Relaxed structures: NbTi3O8

Biaxial strain was applied to NbTi3O8 in the (001) plane. Positive strain is tensile. Indices refer to the conventional cell of the ordered crystal (C2/m). On the tetragonal axes of the simpler crystal in which Ti and Nb aren't told apart, (001) is of the type {100}. The atoms and the rest of the lattice relaxed, so that the only stress is the imposed one.

NbTi3O8 (C2/m), -1% biaxial strain in the (001) plane, relaxed in PBEsol (VASP):
{"group": "C2/m", "cell": {"a": 9.219, "b": 5.87, "c": 4.716, "beta": 90.45}, "sites": [["Nb", "2b", 0, 0.5, 0], ["O", "4i", 0.1486, 0.5, 0.3111], ["O", "4i", 0.15, 0, 0.3074], ["O", "8j", 0.1024, 0.2481, 0.8063], ["Ti", "2a", 0, 0, 0], ["Ti", "4f", 0.25, 0.25, 0.5]]}

NbTi3O8 (C2/m), -2% biaxial strain in the (001) plane, relaxed in PBEsol (VASP):
{"group": "C2/m", "cell": {"a": 9.125, "b": 5.811, "c": 4.772, "beta": 90.48}, "sites": [["Nb", "2b", 0, 0.5, 0], ["O", "4i", 0.1451, 0.5, 0.316], ["O", "4i", 0.147, 0, 0.3119], ["O", "8j", 0.1058, 0.2478, 0.8109], ["Ti", "2a", 0, 0, 0], ["Ti", "4f", 0.25, 0.25, 0.5]]}

NbTi3O8 (C2/m), -3% biaxial strain in the (001) plane, relaxed in PBEsol (VASP):
{"group": "C2/m", "cell": {"a": 9.032, "b": 5.751, "c": 4.826, "beta": 90.51}, "sites": [["Nb", "2b", 0, 0.5, 0], ["O", "4i", 0.1418, 0.5, 0.3205], ["O", "4i", 0.1441, 0, 0.3159], ["O", "8j", 0.1091, 0.2475, 0.8148], ["Ti", "2a", 0, 0, 0], ["Ti", "4f", 0.25, 0.25, 0.5]]}

NbTi3O8 (C2/m), -3% biaxial strain in the (001) plane, other dimensions held, relaxed in PBEsol (VASP):
{"group": "C2/m", "cell": {"a": 9.032, "b": 5.751, "c": 4.656, "beta": 90.42}, "sites": [["Nb", "2b", 0, 0.5, 0], ["O", "4i", 0.1407, 0.5, 0.3239], ["O", "4i", 0.1432, 0, 0.3162], ["O", "8j", 0.1103, 0.2469, 0.8159], ["Ti", "2a", 0, 0, 0], ["Ti", "4f", 0.25, 0.25, 0.5]]}
